Trigonal Sn3Ta2SSe9 from first principles

This crystal was built from Hf3Zr2SSe9 (P3m1; itself made from HfSe2 by substitution) by replacing Hf by Sn, then replacing Zr by Ta.

The geometry is from r2SCAN+rVV10 (VASP, 450 eV cutoff) under symmetry constraints. Values from rev-vdW-DF2 (VASP) follow a separate relaxation.

Computing times, on virtual CPUs of a shared AMD EPYC server
Method | k-points | One run
r2SCAN+rVV10 (VASP) | 9×9×1 | 3.4 min on 8 CPUs
rev-vdW-DF2 (VASP) | 9×9×1 | 3.5 min on 4 CPUs
LAK (VASP) | 9×9×1 | 46 min on 2 CPUs
TM (VASP) | 9×9×1 | 5 min on 2 CPUs
HSE06 (VASP) | 5×5×1 | 13 min on 16 CPUs
One run is the wall time to compute the 15-atom cell from scratch, at fixed geometry with those k-points, plus any analysis of its bands, orbitals and charges, which differs between methods.

The formation energy's elemental references include the S8 molecule. The density of states is a broadened average over interpolated bands, and can be 20% or more from the value at the Fermi level itself.

The crystal is trigonal, P3m1 (No. 156), with a = 3.686 Å, c = 31.040 Å. Its sites are S 1b (1/3, 2/3, 0.0511); Se 1c (2/3, 1/3, 0.1458), 1c (2/3, 1/3, 0.3437), 1b (1/3, 2/3, 0.2457), 1c (2/3, 1/3, 0.5506), 1b (1/3, 2/3, 0.4484), 1c (2/3, 1/3, 0.7532), 1b (1/3, 2/3, 0.6553), 1c (2/3, 1/3, 0.9516), 1b (1/3, 2/3, 0.8531); Ta 1a (0, 0, 0.1957), 1a (0, 0, 0.8031); Sn 1a (0, 0, 0.0038), 1a (0, 0, 0.3961), 1a (0, 0, 0.6029).

Method | Formation energy (eV/atom) | Volume per atom (Å³) | Density of states within 0.4 eV of E_F (states/eV per atom)
r2SCAN+rVV10 | −0.597 | 24.35 | 0.27
rev-vdW-DF2 | −0.490 | 24.14 | 0.30

It has no band gap in r2SCAN+rVV10, and the states at the Fermi level are mainly Ta d.